Computed properties of TiTaCo4Ir2 (Pmm2)

This crystal was derived from TiTaCo4Pt2 (Pmm2; itself made from TiCo3 by substitution) by replacing Pt by Ir.

Structure relaxed by PBEsol in the program VASP. Relaxed separately: the machine-learned potential PET-OMat-S.

Computing times, on virtual CPUs of a shared AMD EPYC server
Method | k-points | One run
PBEsol (VASP) | 9×9×5 | not given
r2SCAN (our DFT code) | 9×9×5 | 2.9 min on 1 CPU
PET-OMat-S | n/a | under 1 s on 1 CPU
PBEsol+DMFT (w2dynamics) | 10×10×6 | not given
One run is the wall time to compute the 8-atom cell from scratch, at fixed geometry with those k-points, plus any analysis of its bands, orbitals and charges, which differs between methods. DMFT's k-points and times are for primitive cells, which can have fewer atoms, and one run covers its bands and all the iterations of its loop.

The anisotropy is the energy with the spins across an axis, as a mean over such directions, less that with them along it. Here that axis is the orthorhombic axis of 7.23 Å. It is the spin-orbit part alone, with no dipolar or shape energy, for a perfectly ordered crystal at 0 K, from the magnetic force theorem on a finer k-mesh than the one listed (in the first method, 17×17×9). In tests on 17 metals, PBEsol gave the measured sign for 16, but came within a factor of two for only 10. The spins were started parallel, and another order may lie lower.

data_TiTaCo4Ir2
_symmetry_space_group_name_H-M 'Pmm2'
_symmetry_Int_Tables_number 25
_cell_length_a 3.701
_cell_length_b 3.713
_cell_length_c 7.232
_cell_angle_alpha 90
_cell_angle_beta 90
_cell_angle_gamma 90
loop_
_atom_site_label
_atom_site_fract_x
_atom_site_fract_y
_atom_site_fract_z
Ti1 0 0 0.4915
Co1 0.5 0 0.2602
Co2 0 0.5 0.2608
Co3 0.5 0.5 0.493
Co4 0 0.5 0.7418
Ta1 0 0 0.008
Ir1 0.5 0.5 0.0087
Ir2 0.5 0 0.7359

Property | Method and value
Formation energy (eV/atom) | PBEsol gives −0.409, PET-OMat-S gives −0.393
Spin moment per atom (μB) | PBEsol gives 0.09
Volume per atom (Å³) | PBEsol gives 12.42, PET-OMat-S gives 12.90
Magnetocrystalline anisotropy (positive for an easy axis), in meV/atom | PBEsol gives −0.013

It has no band gap in PBEsol, and the states at the Fermi level are mainly Co d. BEEF-vdW in the program VASP disagrees on the spin moment per atom, giving 0.31 μB. The hybrid HSE06 in our DFT code has no result, as its electronic state failed the program's own checks. The hybrid HSEsol in our DFT code has no result, as its electronic state failed the program's own checks. Dynamical mean-field theory (PBEsol+DMFT in w2dynamics; U = 7.3 eV and J = 0.88 eV on Co d; U = 3.7 eV and J = 0.57 eV on Ti d) describes the paramagnet at 600 K. Such results depend on U and J. The paramagnet is a Fermi liquid. It has a mass enhancement of 1.5 and no large unscreened d moment.

At 0 K, PBEsol in our DFT code finds no imaginary vibration at the zone centre.